Relaxed structures: Au5Cu7

One point defect at a time was put into Au5Cu7: Cu vacancy (site 4 of 4); Au vacancy (next to 2 Au and 10 Cu); O interstitial. The perfect cell has 36 atoms. Its lattice was held, and the atoms relaxed.

Au5Cu7 (C2/m), relaxed in r2SCAN:
{"group": "C2/m", "cell": {"a": 11.572, "b": 3.779, "c": 8.625, "beta": 116.07}, "sites": [["Au", "2d", 0, 0.5, 0.5], ["Au", "4i", 0.1516, 0.5, 0.9864], ["Au", "4i", 0.2441, 0, 0.2583], ["Cu", "2a", 0, 0, 0], ["Cu", "4i", 0.0733, 0, 0.7438], ["Cu", "4i", 0.0855, 0.5, 0.2608], ["Cu", "4i", 0.1672, 0, 0.4995]]}

Au5Cu7 (C2/m), relaxed in PBEsol:
{"group": "C2/m", "cell": {"a": 11.448, "b": 3.751, "c": 8.589, "beta": 115.92}, "sites": [["Au", "2d", 0, 0.5, 0.5], ["Au", "4i", 0.1527, 0.5, 0.9881], ["Au", "4i", 0.2448, 0, 0.2578], ["Cu", "2a", 0, 0, 0], ["Cu", "4i", 0.0744, 0, 0.7445], ["Cu", "4i", 0.085, 0.5, 0.2601], ["Cu", "4i", 0.1675, 0, 0.4996]]}

A neutral Cu vacancy (site 4 of 4) in Au5Cu7 (C2/m), 36-atom cell, relaxed in r2SCAN:
35
Lattice="5.7862 -5.669 -0.0171 -5.7862 -5.669 0.0171 3.7681 0 -7.7587" pbc="T T T"
Au 1.937 -9.463 -7.661
Cu 3.757 -7.603 -7.722
Cu 3.757 -3.735 -7.722
Au 1.937 -1.876 -7.661
Au 2 -5.669 -7.639
Cu 3.777 -9.439 -5.75
Cu 1.938 -7.564 -5.755
Au 5.62 -7.515 -5.774
Cu 7.754 -5.669 -5.785
Cu 1.938 -3.774 -5.755
Au 5.62 -3.823 -5.774
Cu 3.777 -1.899 -5.75
Au -0.168 -5.669 -5.74
Cu 3.755 -5.669 -5.709
Au 1.901 -9.453 -3.864
Cu -0.041 -7.587 -3.905
Cu 3.82 -7.571 -3.871
Cu -1.967 -5.669 -3.896
Cu 5.734 -5.669 -3.86
Cu -0.041 -3.751 -3.905
Cu 3.82 -3.767 -3.871
Au 1.901 -1.885 -3.864
Au 1.832 -5.669 -3.834
Cu -0.011 -9.455 -2.011
Cu 1.783 -7.571 -1.996
Au -1.763 -7.486 -2
Cu -3.929 -5.669 -1.97
Au 3.893 -5.669 -2.014
Au -1.763 -3.852 -2
Cu 1.783 -3.767 -1.996
Cu -0.011 -1.883 -2.011
Au 1.69 -5.669 -0.197
Au 1.835 -9.454 -0.119
Au 1.835 -1.884 -0.119
Cu 5.793 -5.669 -0.036

A neutral Cu vacancy (site 4 of 4) in Au5Cu7 (C2/m), 36-atom cell, relaxed in PBEsol:
35
Lattice="5.7242 -5.6267 -0.0185 -5.7242 -5.6267 0.0185 3.7296 0 -7.7372" pbc="T T T"
Au 1.907 -9.393 -7.656
Cu 3.721 -7.55 -7.704
Cu 3.721 -3.703 -7.704
Au 1.907 -1.86 -7.656
Au 1.982 -5.627 -7.628
Au 5.57 -7.463 -5.762
Cu 7.658 -5.627 -5.777
Au 5.57 -3.79 -5.762
Cu 3.735 -9.371 -5.742
Cu 1.91 -7.509 -5.744
Au -0.151 -5.627 -5.73
Cu 3.714 -5.627 -5.694
Cu 1.91 -3.745 -5.744
Cu 3.735 -1.883 -5.742
Au 1.882 -9.384 -3.854
Cu -0.045 -7.527 -3.891
Cu 3.78 -7.513 -3.86
Cu -1.935 -5.627 -3.883
Cu 5.671 -5.627 -3.855
Cu -0.045 -3.726 -3.891
Cu 3.78 -3.74 -3.86
Au 1.882 -1.87 -3.854
Au 1.811 -5.627 -3.82
Cu -0.007 -9.384 -2.001
Cu 1.78 -7.518 -1.984
Au -1.757 -7.431 -1.988
Cu -3.879 -5.627 -1.96
Au 3.846 -5.627 -2.006
Au -1.757 -3.822 -1.988
Cu 1.78 -3.735 -1.984
Cu -0.007 -1.869 -2.001
Au 1.682 -5.627 -0.178
Au 1.824 -9.388 -0.106
Au 1.824 -1.865 -0.106
Cu 5.728 -5.627 -0.033

A neutral Au vacancy (next to 2 Au and 10 Cu) in Au5Cu7 (C2/m), 36-atom cell, relaxed in r2SCAN:
{"group": "C2/m", "cell": {"a": 11.572, "b": 11.338, "c": 8.625, "beta": 116.07}, "sites": [["Au", "4h", 0, 0.1547, 0.5], ["Au", "4i", 0.1193, 0.5, 0.966], ["Au", "4i", 0.1995, 0.5, 0.6966], ["Au", "8j", 0.1679, 0.1553, 0.0031], ["Au", "8j", 0.2331, 0.3468, 0.2542], ["Cu", "2a", 0, 0, 0], ["Cu", "4g", 0, 0.3117, 0], ["Cu", "4i", 0.0762, 0, 0.7524], ["Cu", "4i", 0.0786, 0.5, 0.3344], ["Cu", "4i", 0.1729, 0, 0.4873], ["Cu", "8j", 0.071, 0.3177, 0.7457], ["Cu", "8j", 0.0886, 0.1566, 0.2535], ["Cu", "8j", 0.1634, 0.3169, 0.5026]]}

A neutral Au vacancy (next to 2 Au and 10 Cu) in Au5Cu7 (C2/m), 36-atom cell, relaxed in PBEsol:
{"group": "C2/m", "cell": {"a": 11.448, "b": 11.253, "c": 8.589, "beta": 115.92}, "sites": [["Au", "4h", 0, 0.1534, 0.5], ["Au", "4i", 0.1191, 0.5, 0.9684], ["Au", "4i", 0.1993, 0.5, 0.6986], ["Au", "8j", 0.1702, 0.1545, 0.005], ["Au", "8j", 0.2332, 0.3467, 0.254], ["Cu", "2a", 0, 0, 0], ["Cu", "4g", 0, 0.3101, 0], ["Cu", "4i", 0.0767, 0.5, 0.3342], ["Cu", "4i", 0.0785, 0, 0.7535], ["Cu", "4i", 0.1743, 0, 0.4884], ["Cu", "8j", 0.0716, 0.3161, 0.7467], ["Cu", "8j", 0.0892, 0.1555, 0.2535], ["Cu", "8j", 0.163, 0.3171, 0.5033]]}

A neutral O interstitial in Au5Cu7 (C2/m), 36-atom cell, relaxed in r2SCAN:
37
Lattice="5.7862 -5.669 -0.0171 -5.7862 -5.669 0.0171 3.7681 0 -7.7587" pbc="T T T"
Cu 3.797 -7.618 -7.682
Cu 3.797 -3.72 -7.682
Au 1.992 -9.508 -7.604
Au 2.061 -5.669 -7.597
Au 1.992 -1.83 -7.604
Cu -1.959 -5.669 -7.535
Cu 3.828 -9.444 -5.707
Cu 1.987 -7.58 -5.747
Au 5.667 -7.55 -5.69
Au -0.105 -5.669 -5.711
Cu 3.808 -5.669 -5.672
Cu 7.787 -5.669 -5.706
Cu 1.987 -3.759 -5.747
Au 5.667 -3.788 -5.69
Cu 3.828 -1.894 -5.707
Cu 3.838 -7.546 -3.851
Au 1.871 -5.669 -3.89
Cu 5.682 -5.669 -3.872
Cu 3.838 -3.792 -3.851
Au 1.96 -9.439 -3.843
Cu -0.007 -7.572 -3.834
Cu -1.878 -5.669 -3.846
Cu -0.007 -3.766 -3.834
Au 1.96 -1.899 -3.843
Cu 0.046 -9.382 -1.965
Cu 0.011 -5.669 -1.999
Au 3.714 -5.669 -1.967
Cu 0.046 -1.956 -1.965
Au -1.772 -7.607 -1.947
Cu 1.809 -7.558 -1.937
Cu -3.502 -5.669 -1.896
O 6.15 -5.669 -1.885
Cu 1.809 -3.78 -1.937
Au -1.772 -3.731 -1.947
Au 1.908 -9.418 -0.025
Au 1.74 -5.669 -0.021
Au 1.908 -1.92 -0.025

A neutral O interstitial in Au5Cu7 (C2/m), 36-atom cell, relaxed in PBEsol:
37
Lattice="5.7242 -5.6267 -0.0185 -5.7242 -5.6267 0.0185 3.7296 0 -7.7372" pbc="T T T"
Cu 3.761 -7.559 -7.663
Cu 3.761 -3.695 -7.663
Au 1.962 -9.43 -7.592
Au 2.037 -5.627 -7.584
Au 1.962 -1.824 -7.592
Cu -1.947 -5.627 -7.501
Cu 3.783 -9.376 -5.689
Cu 1.962 -7.522 -5.729
Au 5.616 -7.501 -5.687
Au -0.087 -5.627 -5.698
Cu 3.77 -5.627 -5.66
Cu 7.683 -5.627 -5.697
Au 5.616 -3.752 -5.687
Cu 1.962 -3.732 -5.729
Cu 3.783 -1.877 -5.689
Au 1.859 -5.627 -3.87
Cu 5.633 -5.627 -3.871
Au 1.933 -9.373 -3.828
Cu -0.01 -7.512 -3.826
Cu 3.804 -7.492 -3.839
Cu -1.852 -5.627 -3.836
Cu 3.804 -3.761 -3.839
Cu -0.01 -3.741 -3.826
Au 1.933 -1.88 -3.828
Cu 0.046 -9.308 -1.959
Cu 0.018 -5.627 -1.985
Au 3.692 -5.627 -1.957
Cu 0.046 -1.946 -1.959
Au -1.761 -7.548 -1.936
Cu 1.806 -7.503 -1.928
Cu -3.472 -5.627 -1.896
O 6.07 -5.627 -1.872
Cu 1.806 -3.751 -1.928
Au -1.761 -3.705 -1.936
Au 1.885 -9.361 -0.024
Au 1.737 -5.627 -0.013
Au 1.885 -1.893 -0.024
